Relaxed structures: Ni2CuIn2

In Ni2CuIn2, every Cu atom was replaced by Pd, Ag or Au. Each began in the structure of Ni2CuIn2, and the atoms and the lattice relaxed within its symmetry.

Ni2CuIn2 (P3m1), relaxed in r2SCAN (our DFT code):
{"group": "P3m1", "cell": {"a": 4.24, "c": 5.08}, "sites": [["Cu", "1b", "1/3", "2/3", 0.6513], ["In", "1a", 0, 0, 0.944], ["In", "1c", "2/3", "1/3", 0.3842], ["Ni", "1b", "1/3", "2/3", 0.1419], ["Ni", "1c", "2/3", "1/3", 0.8786]]}

Ni2CuIn2 (P3m1), relaxed in LDA (GPAW):
{"group": "P3m1", "cell": {"a": 4.161, "c": 4.992}, "sites": [["Cu", "1b", "1/3", "2/3", 0.6506], ["In", "1a", 0, 0, 0.9446], ["In", "1c", "2/3", "1/3", 0.3839], ["Ni", "1b", "1/3", "2/3", 0.1431], ["Ni", "1c", "2/3", "1/3", 0.8778]]}

Ni2CuIn2 (P3m1), relaxed in r2SCAN+rVV10 (our DFT code):
{"group": "P3m1", "cell": {"a": 4.22, "c": 5.059}, "sites": [["Cu", "1b", "1/3", "2/3", 0.6511], ["In", "1a", 0, 0, 0.9438], ["In", "1c", "2/3", "1/3", 0.3842], ["Ni", "1b", "1/3", "2/3", 0.1424], ["Ni", "1c", "2/3", "1/3", 0.8784]]}

Ni2CuIn2 (P3m1), relaxed in r2SCAN-L (VASP):
{"group": "P3m1", "cell": {"a": 4.272, "c": 5.112}, "sites": [["Cu", "1b", "1/3", "2/3", 0.6513], ["In", "1a", 0, 0, 0.9451], ["In", "1c", "2/3", "1/3", 0.3833], ["Ni", "1b", "1/3", "2/3", 0.1429], ["Ni", "1c", "2/3", "1/3", 0.8774]]}

Ni2CuIn2 (P3m1), relaxed in HSE06 (our DFT code):
{"group": "P3m1", "cell": {"a": 4.257, "c": 5.099}, "sites": [["Cu", "1b", "1/3", "2/3", 0.655], ["In", "1a", 0, 0, 0.95], ["In", "1c", "2/3", "1/3", 0.3783], ["Ni", "1b", "1/3", "2/3", 0.1436], ["Ni", "1c", "2/3", "1/3", 0.8731]]}

Ni2PdIn2 (P3m1), relaxed in r2SCAN (our DFT code):
{"group": "P3m1", "cell": {"a": 4.25, "c": 5.233}, "sites": [["In", "1a", 0, 0, 0.9366], ["In", "1c", "2/3", "1/3", 0.3876], ["Ni", "1b", "1/3", "2/3", 0.1397], ["Ni", "1c", "2/3", "1/3", 0.8913], ["Pd", "1b", "1/3", "2/3", 0.6447]]}

Ni2PdIn2 (P3m1), relaxed in r2SCAN+rVV10 (our DFT code):
{"group": "P3m1", "cell": {"a": 4.23, "c": 5.213}, "sites": [["In", "1a", 0, 0, 0.9386], ["In", "1c", "2/3", "1/3", 0.3864], ["Ni", "1b", "1/3", "2/3", 0.1408], ["Ni", "1c", "2/3", "1/3", 0.889], ["Pd", "1b", "1/3", "2/3", 0.6451]]}

Ni2PdIn2 (P3m1), relaxed in r2SCAN-L (VASP):
{"group": "P3m1", "cell": {"a": 4.284, "c": 5.27}, "sites": [["In", "1a", 0, 0, 0.9377], ["In", "1c", "2/3", "1/3", 0.3875], ["Ni", "1b", "1/3", "2/3", 0.1397], ["Ni", "1c", "2/3", "1/3", 0.8906], ["Pd", "1b", "1/3", "2/3", 0.6445]]}

Ni2PdIn2 (P3m1), relaxed in HSE06 (our DFT code):
{"group": "P3m1", "cell": {"a": 4.249, "c": 5.263}, "sites": [["In", "1a", 0, 0, 0.935], ["In", "1c", "2/3", "1/3", 0.3875], ["Ni", "1b", "1/3", "2/3", 0.1397], ["Ni", "1c", "2/3", "1/3", 0.892], ["Pd", "1b", "1/3", "2/3", 0.6458]]}

Ni2AgIn2 (P3m1), relaxed in r2SCAN+rVV10 (our DFT code):
{"group": "P3m1", "cell": {"a": 4.283, "c": 5.253}, "sites": [["Ag", "1b", "1/3", "2/3", 0.6415], ["In", "1a", 0, 0, 0.9684], ["In", "1c", "2/3", "1/3", 0.3741], ["Ni", "1b", "1/3", "2/3", 0.137], ["Ni", "1c", "2/3", "1/3", 0.879]]}

Ni2AgIn2 (P3m1), relaxed in r2SCAN-L (VASP):
{"group": "P3m1", "cell": {"a": 4.337, "c": 5.313}, "sites": [["Ag", "1b", "1/3", "2/3", 0.6418], ["In", "1a", 0, 0, 0.9689], ["In", "1c", "2/3", "1/3", 0.3734], ["Ni", "1b", "1/3", "2/3", 0.1373], ["Ni", "1c", "2/3", "1/3", 0.8786]]}

Ni2AgIn2 (P3m1), relaxed in HSE06 (our DFT code):
{"group": "P3m1", "cell": {"a": 4.317, "c": 5.285}, "sites": [["Ag", "1b", "1/3", "2/3", 0.6452], ["In", "1a", 0, 0, 0.9705], ["In", "1c", "2/3", "1/3", 0.3684], ["Ni", "1b", "1/3", "2/3", 0.1404], ["Ni", "1c", "2/3", "1/3", 0.8755]]}

Ni2AuIn2 (P3m1), relaxed in r2SCAN (our DFT code):
{"group": "P3m1", "cell": {"a": 4.303, "c": 5.253}, "sites": [["Au", "1b", "1/3", "2/3", 0.6412], ["In", "1a", 0, 0, 0.9622], ["In", "1c", "2/3", "1/3", 0.3758], ["Ni", "1b", "1/3", "2/3", 0.1391], ["Ni", "1c", "2/3", "1/3", 0.8816]]}

Ni2AuIn2 (P3m1), relaxed in LDA (GPAW):
{"group": "P3m1", "cell": {"a": 4.226, "c": 5.181}, "sites": [["Au", "1b", "1/3", "2/3", 0.6408], ["In", "1a", 0, 0, 0.9627], ["In", "1c", "2/3", "1/3", 0.3754], ["Ni", "1b", "1/3", "2/3", 0.1396], ["Ni", "1c", "2/3", "1/3", 0.8815]]}

Ni2AuIn2 (P3m1), relaxed in r2SCAN+rVV10 (our DFT code):
{"group": "P3m1", "cell": {"a": 4.281, "c": 5.232}, "sites": [["Au", "1b", "1/3", "2/3", 0.6414], ["In", "1a", 0, 0, 0.9626], ["In", "1c", "2/3", "1/3", 0.3755], ["Ni", "1b", "1/3", "2/3", 0.1397], ["Ni", "1c", "2/3", "1/3", 0.8807]]}

Ni2AuIn2 (P3m1), relaxed in r2SCAN-L (VASP):
{"group": "P3m1", "cell": {"a": 4.338, "c": 5.292}, "sites": [["Au", "1b", "1/3", "2/3", 0.6406], ["In", "1a", 0, 0, 0.9638], ["In", "1c", "2/3", "1/3", 0.3751], ["Ni", "1b", "1/3", "2/3", 0.1392], ["Ni", "1c", "2/3", "1/3", 0.8812]]}

Ni2AuIn2 (P3m1), relaxed in HSE06 (our DFT code):
{"group": "P3m1", "cell": {"a": 4.306, "c": 5.26}, "sites": [["Au", "1b", "1/3", "2/3", 0.6455], ["In", "1a", 0, 0, 0.9627], ["In", "1c", "2/3", "1/3", 0.3714], ["Ni", "1b", "1/3", "2/3", 0.1435], ["Ni", "1c", "2/3", "1/3", 0.8769]]}

Ni2PdIn2 (P3m1), held on the lattice of Ni2CuIn2, relaxed in r2SCAN (our DFT code):
{"group": "P3m1", "cell": {"a": 4.24, "c": 5.08}, "sites": [["In", "1a", 0, 0, 0.936], ["In", "1c", "2/3", "1/3", 0.3885], ["Ni", "1b", "1/3", "2/3", 0.1404], ["Ni", "1c", "2/3", "1/3", 0.8917], ["Pd", "1b", "1/3", "2/3", 0.6435]]}

Ni2PdIn2 (P3m1), held on the lattice of Ni2CuIn2, relaxed in PBEsol (our DFT code):
{"group": "P3m1", "cell": {"a": 4.22, "c": 5.056}, "sites": [["In", "1a", 0, 0, 0.9356], ["In", "1c", "2/3", "1/3", 0.3878], ["Ni", "1b", "1/3", "2/3", 0.1417], ["Ni", "1c", "2/3", "1/3", 0.8901], ["Pd", "1b", "1/3", "2/3", 0.6447]]}

Ni2PdIn2 (P3m1), held on the lattice of Ni2CuIn2, relaxed in r2SCAN+rVV10 (our DFT code):
{"group": "P3m1", "cell": {"a": 4.22, "c": 5.059}, "sites": [["In", "1a", 0, 0, 0.9376], ["In", "1c", "2/3", "1/3", 0.3874], ["Ni", "1b", "1/3", "2/3", 0.1412], ["Ni", "1c", "2/3", "1/3", 0.8899], ["Pd", "1b", "1/3", "2/3", 0.6438]]}

Ni2PdIn2 (P3m1), held on the lattice of Ni2CuIn2, relaxed in r2SCAN-L (VASP):
{"group": "P3m1", "cell": {"a": 4.272, "c": 5.112}, "sites": [["In", "1a", 0, 0, 0.9361], ["In", "1c", "2/3", "1/3", 0.3884], ["Ni", "1b", "1/3", "2/3", 0.1407], ["Ni", "1c", "2/3", "1/3", 0.8916], ["Pd", "1b", "1/3", "2/3", 0.6433]]}

Ni2PdIn2 (P3m1), held on the lattice of Ni2CuIn2, relaxed in HSE06 (our DFT code):
{"group": "P3m1", "cell": {"a": 4.257, "c": 5.099}, "sites": [["In", "1a", 0, 0, 0.9328], ["In", "1c", "2/3", "1/3", 0.3898], ["Ni", "1b", "1/3", "2/3", 0.1391], ["Ni", "1c", "2/3", "1/3", 0.8944], ["Pd", "1b", "1/3", "2/3", 0.6439]]}
